Relaxed structures: Y2ScInN4

Hydrostatic pressure was applied to Y2ScInN4. The atoms and the lattice relaxed at each pressure.

Y2ScInN4 (Cmmm), relaxed in vdW-DF (SIESTA):
{"group": "Cmmm", "cell": {"a": 6.809, "b": 9.677, "c": 3.426}, "sites": [["In", "2b", 0, 0.5, 0], ["N", "4h", 0.2391, 0, 0.5], ["N", "4i", 0, 0.2377, 0], ["Sc", "2a", 0, 0, 0], ["Y", "4f", 0.25, 0.25, 0.5]]}

Y2ScInN4 (Cmmm), at 2 GPa, relaxed in r2SCAN (our DFT code):
{"group": "Cmmm", "cell": {"a": 6.67, "b": 9.485, "c": 3.358}, "sites": [["In", "2b", 0, 0.5, 0], ["N", "4h", 0.2434, 0, 0.5], ["N", "4i", 0, 0.2387, 0], ["Sc", "2a", 0, 0, 0], ["Y", "4f", 0.25, 0.25, 0.5]]}

Y2ScInN4 (Cmmm), at 2 GPa, relaxed in PBEsol (our DFT code):
{"group": "Cmmm", "cell": {"a": 6.622, "b": 9.434, "c": 3.338}, "sites": [["In", "2b", 0, 0.5, 0], ["N", "4h", 0.2422, 0, 0.5], ["N", "4i", 0, 0.2376, 0], ["Sc", "2a", 0, 0, 0], ["Y", "4f", 0.25, 0.25, 0.5]]}

Y2ScInN4 (Cmmm), at 2 GPa, relaxed in vdW-DF (SIESTA):
{"group": "Cmmm", "cell": {"a": 6.781, "b": 9.63, "c": 3.412}, "sites": [["In", "2b", 0, 0.5, 0], ["N", "4h", 0.2391, 0, 0.5], ["N", "4i", 0, 0.238, 0], ["Sc", "2a", 0, 0, 0], ["Y", "4f", 0.25, 0.25, 0.5]]}

Y2ScInN4 (Cmmm), at 4 GPa, relaxed in r2SCAN (our DFT code):
{"group": "Cmmm", "cell": {"a": 6.647, "b": 9.451, "c": 3.347}, "sites": [["In", "2b", 0, 0.5, 0], ["N", "4h", 0.2433, 0, 0.5], ["N", "4i", 0, 0.2389, 0], ["Sc", "2a", 0, 0, 0], ["Y", "4f", 0.25, 0.25, 0.5]]}

Y2ScInN4 (Cmmm), at 4 GPa, relaxed in PBEsol (our DFT code):
{"group": "Cmmm", "cell": {"a": 6.599, "b": 9.4, "c": 3.327}, "sites": [["In", "2b", 0, 0.5, 0], ["N", "4h", 0.2421, 0, 0.5], ["N", "4i", 0, 0.2378, 0], ["Sc", "2a", 0, 0, 0], ["Y", "4f", 0.25, 0.25, 0.5]]}

Y2ScInN4 (Cmmm), at 4 GPa, relaxed in vdW-DF (SIESTA):
{"group": "Cmmm", "cell": {"a": 6.752, "b": 9.589, "c": 3.399}, "sites": [["In", "2b", 0, 0.5, 0], ["N", "4h", 0.2391, 0, 0.5], ["N", "4i", 0, 0.2381, 0], ["Sc", "2a", 0, 0, 0], ["Y", "4f", 0.25, 0.25, 0.5]]}

Y2ScInN4 (Cmmm), at 8 GPa, relaxed in r2SCAN (our DFT code):
{"group": "Cmmm", "cell": {"a": 6.603, "b": 9.387, "c": 3.326}, "sites": [["In", "2b", 0, 0.5, 0], ["N", "4h", 0.2431, 0, 0.5], ["N", "4i", 0, 0.2392, 0], ["Sc", "2a", 0, 0, 0], ["Y", "4f", 0.25, 0.25, 0.5]]}

Y2ScInN4 (Cmmm), at 8 GPa, relaxed in PBEsol (our DFT code):
{"group": "Cmmm", "cell": {"a": 6.556, "b": 9.336, "c": 3.306}, "sites": [["In", "2b", 0, 0.5, 0], ["N", "4h", 0.2419, 0, 0.5], ["N", "4i", 0, 0.2381, 0], ["Sc", "2a", 0, 0, 0], ["Y", "4f", 0.25, 0.25, 0.5]]}

Y2ScInN4 (Cmmm), at 8 GPa, relaxed in vdW-DF (SIESTA):
{"group": "Cmmm", "cell": {"a": 6.701, "b": 9.515, "c": 3.373}, "sites": [["In", "2b", 0, 0.5, 0], ["N", "4h", 0.2391, 0, 0.5], ["N", "4i", 0, 0.2384, 0], ["Sc", "2a", 0, 0, 0], ["Y", "4f", 0.25, 0.25, 0.5]]}
